MgSn2ZnO4 (I4mm)

The starting structure is that of SnO (P4/nmm), with 1/4 of the Sn replaced by Mg and 1/4 of the Sn replaced by Zn in one ordered arrangement.

How was it computed?
We optimised the atoms and lattice with plane-wave PBE+D3(BJ) in VASP, keeping the symmetry. We then ran the hybrid HSE06@PBE (GPAW) and r2SCAN+rVV10 (VASP) on the result.

Computing times, on virtual CPUs of a shared server
Method | k-points | One run
PBE+D3(BJ) (VASP) | 9×9×9 | not given
r2SCAN+rVV10 (VASP) | 9×9×9 | not given
HSE06@PBE (GPAW) | 5×5×5 | 9.4 min on 8 CPUs
One run is the wall time to compute the 8-atom cell from scratch, at fixed geometry with those k-points, plus any analysis of its bands, orbitals and charges, which differs between methods.

A machine-learned potential finds that this structure, once disturbed, distorts and gains at least 122 meV per atom. The HSE06@PBE k-mesh misses a band edge, which was reached by a step of 0.41 eV along the PBE+D3(BJ) bands.

What does the calculation predict?
Band gap (eV): PBE+D3(BJ) gives 1.51, HSE06@PBE gives 2.28, r2SCAN+rVV10 gives 1.70
Formation energy (eV/atom): PBE+D3(BJ) gives −1.478
Volume per atom (Å³): PBE+D3(BJ) gives 16.95
Harmonic-mean electron mass (m_e): PBE+D3(BJ) gives 0.530

In PBE+D3(BJ) the gap is direct; the valence edge is mainly O p and Sn s.

Where are the atoms?
The crystal is tetragonal (I4mm). Its primitive cell in POSCAR format:
MgSn2ZnO4
1.0
-2.7417 2.7417 4.5109
2.7417 -2.7417 4.5109
2.7417 2.7417 -4.5109
O Mg Zn Sn
4 1 1 2
Direct
0.5148 0.5148 0.4983
0.0166 0.5148 0
0.0166 0.0166 0.5017
0.5148 0.0166 0
0.3258 0.3258 0
0.8241 0.8241 0
0.6437 0.1437 0.5
0.1437 0.6437 0.5

Mg has 4 O at 2.01 Å; Zn has 4 O at 2.02 Å; Sn has 4 O at 2.23 Å.